Relaxed structures: Sn2SeTe

In Sn2SeTe, every Sn atom was replaced by Ge or Cd. Each began in the structure of Sn2SeTe, and the atoms and the lattice relaxed within its symmetry.

Cd2SeTe (Amm2), unstable to distortion according to a learned potential, relaxed in r2SCAN+rVV10 (VASP) (doubtful: two programs disagree under rev-vdW-DF2):
{"group": "Amm2", "cell": {"a": 4.048, "b": 4.016, "c": 13.613}, "sites": [["Cd", "2a", 0, 0, 0.2994], ["Cd", "2b", 0.5, 0, 0.9685], ["Se", "2b", 0.5, 0, 0.7694], ["Te", "2a", 0, 0, 0.5188]]}

Cd2SeTe (Amm2), unstable to distortion according to a learned potential, relaxed in rev-vdW-DF2 (VASP) (doubtful: two programs disagree under rev-vdW-DF2):
{"group": "Amm2", "cell": {"a": 4.067, "b": 4.011, "c": 13.577}, "sites": [["Cd", "2a", 0, 0, 0.9675], ["Cd", "2b", 0.5, 0, 0.2994], ["Se", "2a", 0, 0, 0.7669], ["Te", "2b", 0.5, 0, 0.5223]]}

Cd2SeTe (Cm), held on the lattice of Sn2SeTe, relaxed in r2SCAN+rVV10 (VASP):
{"group": "Cm", "cell": {"a": 11.971, "b": 4.323, "c": 4.635, "beta": 91.73}, "sites": [["Cd", "2a", 0.3752, 0.5, 0.7535], ["Cd", "2a", 0.3926, 0, 0.2462], ["Se", "2a", 0.2556, 0.5, 0.2482], ["Te", "2a", 0.0327, 0.5, 0.7531]]}

Cd2SeTe (Cm), held on the lattice of Sn2SeTe, relaxed in rev-vdW-DF2 (VASP):
{"group": "Cm", "cell": {"a": 11.984, "b": 4.356, "c": 4.586, "beta": 91.34}, "sites": [["Cd", "2a", 0.378, 0.5, 0.7535], ["Cd", "2a", 0.3903, 0, 0.2464], ["Se", "2a", 0.2521, 0.5, 0.2498], ["Te", "2a", 0.0357, 0.5, 0.7513]]}
